Relaxed structures: Pt2SSe3

Sheets with different numbers of (100) layers were taken from layered Pt2SSe3, stacked as in the bulk. Indices refer to the conventional cell of the ordered crystal (Pm). On the hexagonal axes of the simpler crystal in which S and Se aren't told apart, (100) is of the type {0001}. Each sheet stands free in vacuum, and its atoms and in-plane lattice relaxed.

Pt2SSe3 (Pm), relaxed in optB88-vdW (CP2K):
{"group": "Pm", "cell": {"a": 5.301, "b": 3.742, "c": 6.481, "beta": 90.15}, "sites": [["Pt", "1a", 0.9977, 0, 0.0043], ["Pt", "1b", 0.9934, 0.5, 0.4958], ["S", "1a", 0.7696, 0, 0.3307], ["Se", "1a", 0.2411, 0, 0.6669], ["Se", "1b", 0.257, 0.5, 0.1675], ["Se", "1b", 0.7413, 0.5, 0.8349]]}

A sheet of Pt2SSe3 (Pm), 1 layer, relaxed in optB88-vdW (CP2K):
6
Lattice="6.4007 0 0 0 3.6957 0 0 0 15.6721" pbc="T T F"
Se 4.271 0 6.523
Se 1.063 1.848 6.453
Pt 0.025 0 7.851
Pt 3.176 1.848 7.861
S 2.125 0 9.073
Se 5.341 1.848 9.235

A sheet of Pt2SSe3 (Pm), 2 layers, relaxed in optB88-vdW (CP2K):
12
Lattice="6.4343 0 0 0 3.7145 0 0 0 20.6405" pbc="T T F"
Se 1.068 1.857 6.225
Se 4.294 0 6.302
Pt 0.027 0 7.625
Pt 3.191 1.857 7.636
S 2.136 0 8.834
Se 5.369 1.857 8.986
Se 4.299 0 11.74
Se 1.086 1.857 11.662
Pt 0.036 0 13.04
Pt 3.204 1.857 13.06
S 2.142 0 14.266
Se 5.385 1.857 14.426
